Orthorhombic Ga2In2As3Sb from first principles

Ga2In2As3Sb was built from Ga2Al2As3Sb (Pmm2; itself made from AlAs by substitution) by replacing Al by In.

How was it computed?
We optimised the atoms and lattice with plane-wave PBEsol in VASP, keeping the symmetry. For comparison we relaxed it with the machine-learned potential PET-OMAD-S.

Computing times, on virtual CPUs of a shared server
Method | k-points | One run
PBEsol (VASP) | 10×5×7 | 3.5 min on 2 CPUs
PET-OMAD-S | n/a | under 1 s on 1 CPU
One run is the wall time to compute the 8-atom cell from scratch, at fixed geometry with those k-points, plus any analysis of its bands, orbitals and charges, which differs between methods.

What does the calculation predict?
Formation energy (eV/atom): PBEsol gives −0.185, PET-OMAD-S gives −0.189
Volume per atom (Å³): PBEsol gives 26.83, PET-OMAD-S gives 26.83
Bulk modulus (GPa): PET-OMAD-S gives 54

It has no band gap in PBEsol. The tight-binding model GFN1-xTB has no result, as it failed a test of convergence.

What is known of its stability?
At 0 K, PET-OMAD-S finds no imaginary vibration in a supercell of 32 atoms.

Where are the atoms?
The crystal is orthorhombic, Pmm2 (No. 25), with a = 4.214 Å, b = 8.473 Å, c = 6.013 Å. Its sites are In 1d (1/2, 1/2, 0.528), 1c (1/2, 0, 0.491); Ga 2g (0, 0.237, 0.992); As 2h (1/2, 0.241, 0.768), 1a (0, 0, 0.229); Sb 1b (0, 1/2, 0.231). Ga has 3 As at 2.46 to 2.50 and 1 Sb at 2.65 Å.